MgTaZn (P4/nmm)

This crystal was modelled from MgHfZn (P4/nmm) by replacing Hf by Ta.

We optimised the atoms and lattice with plane-wave r2SCAN, keeping the symmetry. For comparison we relaxed it with PBEsol.

Computing times, on virtual CPUs of a shared AMD EPYC server
Method | k-points | One run
r2SCAN | 13×13×4 | 63 s on 1 CPU
PBEsol | 13×13×4 | 39 s on 1 CPU
r2SCAN+SOC | 13×13×4 | 2.6 min on 2 CPUs
HSE06 | 11×11×3 | 48 s on 4 CPUs
HISS+SOC | 11×11×3 | 1.9 min on 16 CPUs
One run is the wall time to compute the 6-atom cell from scratch, at fixed geometry with those k-points, plus any analysis of its bands, orbitals and charges, which differs between methods.

The cell's proportions changed by 36% as it relaxed. A machine-learned potential finds that this structure, once disturbed, distorts and gains at least 9 meV per atom. The plasma energy is the unscreened one, from the bands' slopes on the Fermi surface, which was sampled on a fine grid of its own, and not on the k-mesh. It is not the plasmon's energy, which is shifted by transitions between bands. Among metals that have been measured, Drude fits to optical data mostly come within 10% of such values for simple and noble metals. They are up to about 40% lower for transition metals and their compounds, and lower still for strongly correlated ones. The mean over directions is a root mean square, and can be far from the value in any one direction: here the values in the basal plane and along c differ by a factor of up to 1.8. Spin-orbit coupling can matter with Ta: in tests on metals with 5d elements, it lowered the plasma energy by 5% typically and 17% at most. The product ρλ of resistivity and mean free path follows from the Fermi surface alone, which was sampled on a fine grid of its own, and not on the k-mesh. It assumes one mean free path λ for all electrons, and gives neither ρ nor λ by itself. The smaller it is, the less resistivity a thin film's or wire's surfaces add. As a guide to real films it is rough: among metals that have been measured, fits to resistivity against thickness match it for some, and are larger for most, at times tenfold. The mean over directions is a harmonic one, and can be far from the value in any one direction: here the values in the basal plane and along c differ by a factor of up to 3.1. Spin-orbit coupling can matter with Ta: in tests on W and Pt, it raised ρλ by 10 to 25%.

Tetragonal, P4/nmm (No. 129, origin choice 1), with a = 2.856 Å, c = 12.801 Å
Mg 2c (1/2, 0, 0.0988)
Zn 2c (0, 1/2, 0.2547)
Ta 2c (1/2, 0, 0.4099)

Property | Method and value
Formation energy (eV/atom) | r2SCAN gives 0.023, PBEsol gives 0.041
Volume per atom (Å³) | r2SCAN gives 17.40, PBEsol gives 17.16
Drude plasma energy (mean over directions), in eV | r2SCAN gives 4.45, PBEsol gives 4.51
Resistivity times mean free path, ρλ (mean over directions), in 10⁻¹⁶ Ω m² | r2SCAN gives 15.9, PBEsol gives 15.4

It has no band gap in r2SCAN. It has none in HSE06 or HISS+SOC either.

At 0 K, PBEsol finds almost no stiffness against one strain. In r2SCAN it is unstable against its elements.